Relaxed structures: Ga4AlP2Sb3

In Ga4AlP2Sb3, one P atom in 6 (next to 1 Al and 3 Ga) was replaced by N or Se. All runs used one cell of 30 atoms, in which the atoms and the lattice relaxed.

Ga4AlP2Sb3 (Cm), relaxed in r2SCAN:
{"group": "Cm", "cell": {"a": 7.203, "b": 4.161, "c": 17.137, "beta": 98.04}, "sites": [["Al", "2a", 0.4929, 0.5, 0.9788], ["Ga", "2a", 0.0996, 0.5, 0.7991], ["Ga", "2a", 0.2068, 0, 0.6204], ["Ga", "2a", 0.302, 0.5, 0.4064], ["Ga", "2a", 0.3978, 0, 0.1932], ["P", "2a", 0.0533, 0.5, 0.6596], ["P", "2a", 0.4463, 0.5, 0.8397], ["Sb", "2a", 0.1545, 0, 0.4636], ["Sb", "2a", 0.2506, 0.5, 0.251], ["Sb", "2a", 0.3462, 0, 0.0384]]}

Ga4AlP2Sb3 (Cm), relaxed in PBEsol:
{"group": "Cm", "cell": {"a": 7.177, "b": 4.145, "c": 17.091, "beta": 98.03}, "sites": [["Al", "2a", 0.4926, 0.5, 0.978], ["Ga", "2a", 0.0996, 0.5, 0.7994], ["Ga", "2a", 0.2071, 0, 0.621], ["Ga", "2a", 0.3021, 0.5, 0.4065], ["Ga", "2a", 0.3979, 0, 0.193], ["P", "2a", 0.0533, 0.5, 0.6596], ["P", "2a", 0.4459, 0.5, 0.8388], ["Sb", "2a", 0.1546, 0, 0.4642], ["Sb", "2a", 0.2508, 0.5, 0.2513], ["Sb", "2a", 0.3461, 0, 0.0383]]}

Ga4AlP2Sb3 (Cm), relaxed in r2SCAN+D3(BJ):
{"group": "Cm", "cell": {"a": 7.159, "b": 4.142, "c": 17.049, "beta": 98.02}, "sites": [["Al", "2a", 0.493, 0.5, 0.9788], ["Ga", "2a", 0.0996, 0.5, 0.799], ["Ga", "2a", 0.2068, 0, 0.6204], ["Ga", "2a", 0.3017, 0.5, 0.4064], ["Ga", "2a", 0.3975, 0, 0.1933], ["P", "2a", 0.0532, 0.5, 0.6593], ["P", "2a", 0.4464, 0.5, 0.8394], ["Sb", "2a", 0.1545, 0, 0.4637], ["Sb", "2a", 0.2508, 0.5, 0.2511], ["Sb", "2a", 0.3467, 0, 0.0385]]}

Ga4AlP2Sb3 (Cm), relaxed in PBE0:
{"group": "Cm", "cell": {"a": 7.203, "b": 4.152, "c": 17.131, "beta": 98.08}, "sites": [["Al", "2a", 0.4931, 0.5, 0.98], ["Ga", "2a", 0.0999, 0.5, 0.7996], ["Ga", "2a", 0.2065, 0, 0.6187], ["Ga", "2a", 0.3023, 0.5, 0.4058], ["Ga", "2a", 0.3982, 0, 0.1938], ["P", "2a", 0.0534, 0.5, 0.6597], ["P", "2a", 0.4467, 0.5, 0.8405], ["Sb", "2a", 0.1543, 0, 0.4627], ["Sb", "2a", 0.25, 0.5, 0.2506], ["Sb", "2a", 0.3456, 0, 0.0386]]}

N substituting for P (next to 1 Al and 3 Ga) in Ga4AlP2Sb3 (Cm), 1 in 6, relaxed in r2SCAN:
30
Lattice="0 7.1335 0.0002 6.178 3.5667 0.0001 0 2.3773 -16.7781" pbc="T T T"
Al 0.001 2.381 -16.429
Al 2.058 5.948 -16.429
Al 4.119 9.512 -16.024
P 0.002 2.38 -14.098
P 2.058 5.946 -14.098
N 4.119 9.51 -14.118
Ga 4.119 4.48 -13.512
Ga 2.302 8.459 -13.511
Ga 5.936 8.459 -13.511
P 4.119 4.704 -11.149
P 2.105 8.346 -11.148
P 6.133 8.346 -11.148
Ga 2.048 3.571 -10.476
Ga 0.011 7.138 -10.475
Ga 4.119 7.12 -10.463
Sb 2.042 3.577 -7.819
Sb 0.018 7.144 -7.819
Sb 4.119 7.113 -7.797
Ga 4.119 9.519 -6.857
Ga 0.008 2.374 -6.799
Ga 2.052 5.941 -6.799
Sb 0.022 2.363 -4.173
Sb 2.037 5.929 -4.173
Sb 4.119 9.533 -4.212
Ga 4.119 4.783 -3.18
Ga 2.1 8.305 -3.179
Ga 6.137 8.305 -3.179
Sb 4.119 4.841 -0.559
Sb 2.135 8.284 -0.558
Sb 6.102 8.284 -0.558

N substituting for P (next to 1 Al and 3 Ga) in Ga4AlP2Sb3 (Cm), 1 in 6, relaxed in PBEsol:
30
Lattice="0 7.1051 0.0003 6.1526 3.5525 0.0001 0 2.3677 -16.7329" pbc="T T T"
Al 0.002 2.374 -16.376
Al 2.049 5.926 -16.376
Al 4.102 9.476 -15.968
N 4.102 9.472 -14.061
P 0.002 2.37 -14.044
P 2.049 5.923 -14.044
Ga 4.102 4.458 -13.479
Ga 2.296 8.427 -13.477
Ga 5.907 8.427 -13.477
P 4.102 4.687 -11.119
P 2.094 8.309 -11.118
P 6.109 8.309 -11.118
Ga 2.037 3.557 -10.457
Ga 0.014 7.11 -10.457
Ga 4.102 7.087 -10.441
Sb 2.031 3.564 -7.81
Sb 0.02 7.117 -7.809
Sb 4.102 7.082 -7.784
Ga 0.009 2.364 -6.779
Ga 2.042 5.917 -6.779
Ga 4.102 9.483 -6.847
Sb 0.024 2.351 -4.164
Sb 2.027 5.904 -4.164
Sb 4.102 9.497 -4.211
Ga 4.102 4.763 -3.169
Ga 2.096 8.271 -3.168
Ga 6.108 8.271 -3.168
Sb 4.102 4.83 -0.557
Sb 2.132 8.251 -0.556
Sb 6.072 8.251 -0.556

N substituting for P (next to 1 Al and 3 Ga) in Ga4AlP2Sb3 (Cm), 1 in 6, relaxed in r2SCAN+D3(BJ):
30
Lattice="0 7.0945 0.0004 6.1444 3.5473 0.0002 0 2.3638 -16.7007" pbc="T T T"
Al 0.001 2.368 -16.35
Al 2.047 5.915 -16.35
Al 4.096 9.459 -15.947
P 0.002 2.366 -14.027
P 2.046 5.913 -14.026
N 4.096 9.458 -14.046
Ga 4.096 4.455 -13.45
Ga 2.289 8.413 -13.448
Ga 5.903 8.413 -13.448
P 4.096 4.678 -11.096
P 2.093 8.299 -11.095
P 6.099 8.299 -11.095
Ga 2.035 3.553 -10.43
Ga 0.013 7.1 -10.43
Ga 4.096 7.078 -10.417
Sb 2.03 3.559 -7.788
Sb 0.018 7.106 -7.788
Sb 4.096 7.073 -7.765
Ga 0.008 2.361 -6.766
Ga 2.04 5.909 -6.766
Ga 4.096 9.468 -6.828
Sb 0.023 2.349 -4.156
Sb 2.025 5.896 -4.155
Sb 4.096 9.481 -4.197
Ga 4.096 4.755 -3.165
Ga 2.09 8.259 -3.163
Ga 6.102 8.259 -3.163
Sb 4.096 4.816 -0.558
Sb 2.125 8.238 -0.557
Sb 6.067 8.238 -0.557

N substituting for P (next to 1 Al and 3 Ga) in Ga4AlP2Sb3 (Cm), 1 in 6, relaxed in PBE0:
30
Lattice="0 7.112 0.0033 6.1824 3.556 0.0017 0 2.3628 -16.7763" pbc="T T T"
Al 0.003 2.365 -16.431
Al 2.058 5.921 -16.429
Al 4.122 9.475 -16.025
P 0.001 2.362 -14.101
P 2.059 5.918 -14.099
N 4.122 9.474 -14.118
Ga 4.122 4.456 -13.524
Ga 2.305 8.426 -13.521
Ga 5.939 8.426 -13.521
P 4.122 4.687 -11.152
P 2.104 8.313 -11.149
P 6.139 8.313 -11.149
Ga 2.052 3.555 -10.463
Ga 0.009 7.111 -10.461
Ga 4.122 7.095 -10.448
Sb 2.043 3.563 -7.812
Sb 0.018 7.119 -7.81
Sb 4.122 7.089 -7.788
Ga 0.007 2.367 -6.794
Ga 2.054 5.923 -6.792
Ga 4.122 9.492 -6.849
Sb 0.023 2.355 -4.169
Sb 2.038 5.911 -4.167
Sb 4.122 9.506 -4.207
Ga 4.122 4.779 -3.174
Ga 2.103 8.291 -3.171
Ga 6.14 8.291 -3.171
Sb 4.122 4.815 -0.554
Sb 2.136 8.25 -0.552
Sb 6.107 8.25 -0.552

N substituting for P (next to 1 Al and 3 Ga) in Ga4AlP2Sb3 (Cm), 1 in 6, relaxed in HSE06:
30
Lattice="0 7.119 0.0038 6.1886 3.5595 0.0019 0 2.3641 -16.7911" pbc="T T T"
Al 0.003 2.366 -16.447
Al 2.06 5.926 -16.445
Al 4.126 9.484 -16.039
P 0.001 2.364 -14.116
P 2.061 5.923 -14.114
N 4.126 9.483 -14.131
Ga 4.126 4.459 -13.538
Ga 2.308 8.434 -13.534
Ga 5.944 8.434 -13.534
P 4.126 4.691 -11.163
P 2.107 8.321 -11.16
P 6.145 8.321 -11.16
Ga 2.054 3.558 -10.472
Ga 0.009 7.117 -10.47
Ga 4.126 7.102 -10.457
Sb 2.045 3.567 -7.818
Sb 0.018 7.126 -7.816
Sb 4.126 7.095 -7.794
Ga 4.126 9.501 -6.853
Ga 0.007 2.37 -6.798
Ga 2.056 5.93 -6.796
Sb 0.023 2.357 -4.171
Sb 2.04 5.916 -4.169
Sb 4.126 9.514 -4.208
Ga 4.126 4.783 -3.176
Ga 2.105 8.297 -3.174
Ga 6.146 8.297 -3.174
Sb 4.126 4.82 -0.553
Sb 2.138 8.258 -0.551
Sb 6.113 8.258 -0.551

Se substituting for P (next to 1 Al and 3 Ga) in Ga4AlP2Sb3 (Cm), 1 in 6, spin-polarized, relaxed in r2SCAN:
30
Lattice="0 7.2843 0.0053 6.3139 3.6422 0.0026 0 2.416 -16.8618" pbc="T T T"
Al 4.209 9.705 -16.565
Al 0 2.422 -16.528
Al 2.104 6.064 -16.525
P 2.105 6.062 -14.162
P 6.313 6.062 -14.162
Se 4.209 9.705 -14.119
Ga 0.167 4.752 -13.447
Ga 4.209 5.03 -13.447
Ga 1.937 8.394 -13.444
P 0.003 4.839 -11.099
P 4.209 4.842 -11.099
P 2.102 8.481 -11.097
Ga 2.102 3.632 -10.463
Ga 0.003 7.274 -10.46
Ga 4.209 7.269 -10.46
Sb 2.107 3.636 -7.804
Sb 4.209 7.282 -7.801
Sb 6.311 10.92 -7.799
Ga 0 2.423 -6.869
Ga 2.104 6.065 -6.866
Ga 4.209 9.708 -6.856
Sb 0 2.425 -4.224
Sb 2.104 6.068 -4.221
Sb 4.209 9.711 -4.214
Ga 0 4.853 -3.281
Ga 4.209 4.856 -3.281
Ga 2.105 8.495 -3.278
Sb 0.005 4.864 -0.632
Sb 4.209 4.855 -0.633
Sb 2.099 8.506 -0.63

Se substituting for P (next to 1 Al and 3 Ga) in Ga4AlP2Sb3 (Cm), 1 in 6, spin-polarized, relaxed in PBEsol:
30
Lattice="0 7.258 0.0066 6.2902 3.629 0.0033 0 2.4042 -16.8062" pbc="T T T"
Al 0 2.412 -16.468
Al 2.097 6.041 -16.464
Al 4.193 9.669 -16.5
P 2.098 6.039 -14.106
P 6.289 6.039 -14.106
Se 4.193 9.669 -14.052
Ga 0.161 4.737 -13.4
Ga 4.193 5.003 -13.4
Ga 1.936 8.366 -13.397
P 0.001 4.819 -11.056
P 4.193 4.819 -11.055
P 2.096 8.448 -11.053
Ga 2.093 3.614 -10.436
Ga 0.004 7.243 -10.433
Ga 4.193 7.237 -10.433
Sb 2.099 3.621 -7.786
Sb 4.193 7.254 -7.782
Sb 6.288 10.879 -7.779
Ga 0 2.413 -6.849
Ga 2.096 6.041 -6.846
Ga 4.193 9.671 -6.836
Sb 0.001 2.415 -4.214
Sb 2.096 6.044 -4.211
Sb 4.193 9.675 -4.203
Ga 4.193 4.838 -3.27
Ga 2.097 8.463 -3.266
Ga 6.289 8.463 -3.266
Sb 0.005 4.849 -0.631
Sb 4.193 4.839 -0.632
Sb 2.092 8.478 -0.628

Se substituting for P (next to 1 Al and 3 Ga) in Ga4AlP2Sb3 (Cm), 1 in 6, spin-polarized, relaxed in r2SCAN+D3(BJ):
30
Lattice="0 7.2474 0.0037 6.2814 3.6237 0.0018 0 2.4074 -16.7625" pbc="T T T"
Al 4.188 9.659 -16.461
Al 0 2.412 -16.427
Al 2.094 6.036 -16.425
P 2.095 6.034 -14.073
P 6.281 6.034 -14.073
Se 4.188 9.658 -14.024
Ga 0.165 4.73 -13.368
Ga 4.188 5.006 -13.369
Ga 1.929 8.354 -13.366
P 0.002 4.819 -11.031
P 4.188 4.821 -11.031
P 2.092 8.443 -11.029
Ga 2.091 3.617 -10.41
Ga 0.002 7.241 -10.408
Ga 4.188 7.237 -10.408
Sb 2.096 3.619 -7.764
Sb 4.188 7.247 -7.762
Sb 6.279 10.867 -7.761
Ga 0 2.413 -6.832
Ga 2.093 6.037 -6.83
Ga 4.188 9.661 -6.821
Sb 0.001 2.413 -4.201
Sb 2.093 6.037 -4.199
Sb 4.188 9.662 -4.193
Ga -0.001 4.829 -3.262
Ga 4.188 4.833 -3.262
Ga 2.094 8.452 -3.26
Sb 0.004 4.838 -0.629
Sb 4.188 4.83 -0.629
Sb 2.089 8.462 -0.627
